Computed properties of Sc3NiAu2 (P4/mmm)

Sc3NiAu2 was derived from Sc3NiZn2 (P4/mmm) by replacing Zn by Au.

The geometry is from r2SCAN (our DFT code, 500 eV cutoff) under symmetry constraints. Values from PBEsol (our DFT code) follow a separate relaxation.

Computing times, on virtual CPUs of a shared AMD EPYC server
Method | k-points | One run
r2SCAN (our DFT code) | 11×11×4 | 52 s on 1 CPU
PBEsol (our DFT code) | 11×11×4 | 38 s on 1 CPU
MGGAC (VASP) | 11×11×4 | not given
SCAN (GPAW) | 11×11×4 | not given
HSE06 (our DFT code) | 9×9×3 | 56 s on 4 CPUs
HSE03 (our DFT code) | 9×9×3 | 44 s on 4 CPUs
PBEsol+DMFT (w2dynamics) | 12×12×4 | not given
One run is the wall time to compute the 6-atom cell from scratch, at fixed geometry with those k-points, plus any analysis of its bands, orbitals and charges, which differs between methods. DMFT's k-points and times are for primitive cells, which can have fewer atoms, and one run covers its bands and all the iterations of its loop.

The properties listed below are for a state with no moment on Ni. The plasma energy is the unscreened one, from the bands' slopes on the Fermi surface, which was sampled on a fine grid of its own, and not on the k-mesh. It is not the plasmon's energy, which is shifted by transitions between bands. Among metals that have been measured, Drude fits to optical data mostly come within 10% of such values for simple and noble metals. They are up to about 40% lower for transition metals and their compounds, and lower still for strongly correlated ones. The mean over directions is a root mean square. Spin-orbit coupling can matter with Au: in tests on metals with 5d elements, it lowered the plasma energy by 5% typically and 17% at most. The product ρλ of resistivity and mean free path follows from the Fermi surface alone, which was sampled on a fine grid of its own, and not on the k-mesh. It assumes one mean free path λ for all electrons, and gives neither ρ nor λ by itself. The smaller it is, the less resistivity a thin film's or wire's surfaces add. As a guide to real films it is rough: among metals that have been measured, fits to resistivity against thickness match it for some, and are larger for most, at times tenfold. The mean over directions is a harmonic one. Spin-orbit coupling can matter with Au: in tests on W and Pt, it raised ρλ by 10 to 25%.

The crystal is tetragonal (P4/mmm). Its primitive cell in fractional coordinates:
a, b, c = 3.312, 3.312, 9.922 Å; α, β, γ = 90°, 90°, 90°
Sc 0 0 0
Sc 0 0 0.3485
Sc 0 0 0.6515
Ni 0.5 0.5 0.5
Au 0.5 0.5 0.1763
Au 0.5 0.5 0.8237

Property | r2SCAN | PBEsol
Formation energy (eV/atom) | −0.732 | −0.704
Volume per atom (Å³) | 18.14 | 17.71
Drude plasma energy (mean over directions), in eV | 5.60 | 5.41
Resistivity times mean free path, ρλ (mean over directions), in 10⁻¹⁶ Ω m² | 9.66 | 9.28

It has no band gap in r2SCAN. It has none in HSE06 or HSE03 either. Dynamical mean-field theory (PBEsol+DMFT in w2dynamics; U = 8.5 eV and J = 0.93 eV on Ni d) describes the paramagnet at 600 K. Such results depend on U and J. The paramagnet is a Fermi liquid. It has a mass enhancement of 1.1 and no large unscreened d moment.

At 0 K, PBEsol finds an imaginary vibration in a supercell of 192 atoms, which may only come from too few k-points, though PBEsol in the program VASP finds no imaginary vibration at the zone centre.